Computed properties of SrPtAuZn (R3m)

SrPtAuZn was derived from SrPtCuZn (R3m) by replacing Cu by Au.

How was it computed?
r2SCAN: meta-GGA DFT, gave the structure
HSE06: hybrid DFT, relaxed for itself
PBEsol: plane-wave DFT, relaxed for itself
HISS+SOC: hybrid DFT, relaxed for itself

Computing times, on virtual CPUs of a shared Intel Xeon server
Method | k-points | One run
r2SCAN | 11×11×11 | 2.8 min on 2 CPUs
PBEsol | 11×11×11 | 2.4 min on 1 CPU
r2SCAN+SOC | 11×11×11 | 5.4 min on 2 CPUs
HSE06 | 9×9×9 | 2.2 min on 8 CPUs
HISS+SOC | 9×9×9 | 7.1 min on 16 CPUs
One run is the wall time to compute the 4-atom cell from scratch, at fixed geometry with those k-points, plus any analysis of its bands, orbitals and charges, which differs between methods.

The Fermi velocity is from interpolated bands, which at times puts it 10 to 20% too low. HSE06 tends to make a metal's bands too wide and its moments too large, so a GGA is often nearer to measurement. HISS+SOC tends to make a metal's bands too wide and its moments too large, so a GGA is often nearer to measurement. HISS is a doubly range-separated hybrid on PBE, with exact exchange only at middle range. The density of states is a broadened average over interpolated bands, and can be 20% or more from the value at the Fermi level itself.

Where are the atoms?
data_SrPtAuZn
_symmetry_space_group_name_H-M 'R3m'
_symmetry_Int_Tables_number 160
_cell_length_a 4.439
_cell_length_b 4.439
_cell_length_c 15.848
_cell_angle_alpha 90
_cell_angle_beta 90
_cell_angle_gamma 120
loop_
_atom_site_label
_atom_site_fract_x
_atom_site_fract_y
_atom_site_fract_z
Au1 0 0 0.7966
Zn1 0 0 0.5156
Sr1 0 0 0.9997
Pt1 0 0 0.2016

What does the calculation predict?
Property | Method and value
Formation energy (eV/atom) | r2SCAN gives −0.696, HSE06 gives −0.666, PBEsol gives −0.588
Volume per atom (Å³) | r2SCAN gives 22.54, HSE06 gives 22.96, PBEsol gives 22.00, HISS+SOC gives 22.90
Density of states at E_F (states/eV per atom) | r2SCAN gives 0.29, HSE06 gives 0.28, PBEsol gives 0.32, HISS+SOC gives 0.30
Highest phonon at Γ (cm⁻¹) | r2SCAN gives 192, HSE06 gives 188, PBEsol gives 200
Mean Fermi velocity (10⁵ m/s) | r2SCAN gives 7.2, HSE06 gives 8.1, PBEsol gives 6.9, HISS+SOC gives 7.8

It has no band gap in r2SCAN. It has none in HSE06 or HISS+SOC either.

What is known of its stability?
At 0 K, r2SCAN finds no imaginary vibration at the zone centre.